Relaxed structures: GeSiO4

Biaxial strain was applied to GeSiO4 in the (001) plane. Positive strain is tensile. Indices refer to the conventional cell of the ordered crystal (P2/c). The atoms and the rest of the lattice relaxed, so that the only stress is the imposed one.

GeSiO4 (P2/c), relaxed in PBE (VASP):
{"group": "P2/c", "cell": {"a": 4.252, "b": 5.248, "c": 4.673, "beta": 91.42}, "sites": [["Ge", "2f", 0.5, 0.3365, 0.25], ["O", "4g", 0.2214, 0.1075, 0.4306], ["O", "4g", 0.2589, 0.3768, 0.9101], ["Si", "2e", 0, 0.1488, 0.75]]}

GeSiO4 (P2/c), -1% biaxial strain in the (001) plane, relaxed in PBE (VASP):
{"group": "P2/c", "cell": {"a": 4.21, "b": 5.196, "c": 4.702, "beta": 91.4}, "sites": [["Ge", "2f", 0.5, 0.338, 0.25], ["O", "4g", 0.2223, 0.1077, 0.4301], ["O", "4g", 0.2583, 0.3773, 0.9097], ["Si", "2e", 0, 0.1481, 0.75]]}

GeSiO4 (P2/c), +1% biaxial strain in the (001) plane, relaxed in PBE (VASP):
{"group": "P2/c", "cell": {"a": 4.295, "b": 5.301, "c": 4.646, "beta": 91.47}, "sites": [["Ge", "2f", 0.5, 0.3348, 0.25], ["O", "4g", 0.2206, 0.1074, 0.4313], ["O", "4g", 0.2595, 0.3763, 0.9105], ["Si", "2e", 0, 0.1494, 0.75]]}

GeSiO4 (P2/c), +2% biaxial strain in the (001) plane, relaxed in PBE (VASP):
{"group": "P2/c", "cell": {"a": 4.337, "b": 5.353, "c": 4.62, "beta": 91.54}, "sites": [["Ge", "2f", 0.5, 0.3328, 0.25], ["O", "4g", 0.2197, 0.1072, 0.432], ["O", "4g", 0.26, 0.3756, 0.9111], ["Si", "2e", 0, 0.15, 0.75]]}

GeSiO4 (P2/c), +2% biaxial strain in the (001) plane, other dimensions held, relaxed in PBE (VASP):
{"group": "P2/c", "cell": {"a": 4.337, "b": 5.353, "c": 4.673, "beta": 91.45}, "sites": [["Ge", "2f", 0.5, 0.3348, 0.25], ["O", "4g", 0.2192, 0.1077, 0.4317], ["O", "4g", 0.2605, 0.3752, 0.9111], ["Si", "2e", 0, 0.1488, 0.75]]}
